Computed properties of Bi4NO4Br (C2/m)

This crystal was derived from Bi4NO4I (C2/m; itself made from Bi2O2Se by substitution) by replacing I by Br.

How was it computed?
The geometry is from PBEsol (VASP, 520 eV cutoff) under symmetry constraints. Single-point runs followed with the hybrid HSE06 (VASP). Values from the machine-learned potential SevenNet-0 follow a separate relaxation.

Computing times, on virtual CPUs of a shared server
Method | k-points | One run
PBEsol (VASP) | 7×7×3 | 3.6 min on 2 CPUs
TPSS (VASP) | 7×7×3 | 6.3 min on 2 CPUs
HSE06 (VASP) | 4×4×2 | 9.7 min on 8 CPUs
SevenNet-0 | n/a | under 1 s on 1 CPU
One run is the wall time to compute the 10-atom cell from scratch, at fixed geometry with those k-points, plus any analysis of its bands, orbitals and charges, which differs between methods.

A machine-learned potential finds that this structure, once disturbed, distorts and gains at least 15 meV per atom. Spin-orbit coupling is left out of the properties listed below, though the crystal holds Bi. The formation energy's elemental references include the Br2 molecule.

Where are the atoms?
The crystal is monoclinic, C2/m (No. 12), with a = 11.836 Å, b = 3.596 Å, c = 8.529 Å, β = 99.9°. Its sites are N 2c (0, 0, 1/2); O 4i (0.7303, 0, 0.110), 4i (0.2548, 0, 0.379); Br 2a (0, 0, 0); Bi 4i (0.3367, 0, 0.158), 4i (0.3838, 0, 0.596).

What does the calculation predict?
Property | Method and value
Band gap (eV) | PBEsol gives 0.49, HSE06 gives 1.24
Formation energy (eV/atom) | PBEsol gives −0.811, SevenNet-0 gives −0.777
Volume per atom (Å³) | PBEsol gives 17.88, SevenNet-0 gives 19.25
Harmonic-mean electron mass (m_e) | PBEsol gives 0.264
Harmonic-mean hole mass (m_e) | PBEsol gives 0.98

In PBEsol the gap is direct; the conduction edge is mainly Bi p.

What is known of its stability?
At 0 K, SevenNet-0 finds it unstable, with imaginary vibration at the zone centre (down to 183i cm⁻¹).